Crystal record: TaNbC (P2/m)

This crystal was derived from TaNbC (Pm; itself made from Ta2C by substitution) by rearranging the Nb and Ta atoms into a pattern of space group P2/m.

The geometry is from PBE (our DFT code, 420 eV cutoff) under symmetry constraints. Single-point runs followed with r2SCAN (VASP). Values from the machine-learned potential PET-OMat-S follow a separate relaxation.

Computing times, on virtual CPUs of a shared Intel Xeon (Granite Rapids) server
Method | k-points | One run
PBE (our DFT code) | 7×11×3 | 2 min on 1 CPU
r2SCAN (VASP) | 7×11×3 | not given
PET-OMat-S | n/a | under 1 s on 1 CPU
One run is the wall time to compute the 12-atom cell from scratch, at fixed geometry with those k-points, plus any analysis of its bands, orbitals and charges, which differs between methods.

The density of states is a broadened average over interpolated bands, and can be 20% or more from the value at the Fermi level itself. The formation energy's elemental references include diamond-cubic C.

The crystal is monoclinic (P2/m). Its primitive cell in POSCAR format:
TaNbC
1.0
4.9734 0 -0.0004
0 3.1301 0
-0.004 0 10.8465
C Nb Ta
4 4 4
Direct
0.999 0 0.0015
0.0002 0.5 0.7501
0.0014 0 0.4987
0.0002 0.5 0.2501
0.2497 0.5 0.9177
0.7507 0.5 0.5825
0.7511 0 0.8337
0.2493 0 0.6666
0.747 0 0.333
0.7474 0.5 0.084
0.253 0.5 0.4162
0.2534 0 0.1672

At 0 K, PET-OMat-S finds no imaginary vibration in a supercell of 48 atoms.

Formation energy (eV/atom): PBE gives −0.605, PET-OMat-S gives −0.571
Volume per atom (Å³): PBE gives 14.07, PET-OMat-S gives 14.13
Bulk modulus (GPa): PET-OMat-S gives 222
Density of states within 0.4 eV of E_F (states/eV per atom): PBE gives 0.39, r2SCAN gives 0.32

It has no band gap in PBE, and the states at the Fermi level are mainly Nb d and Ta d.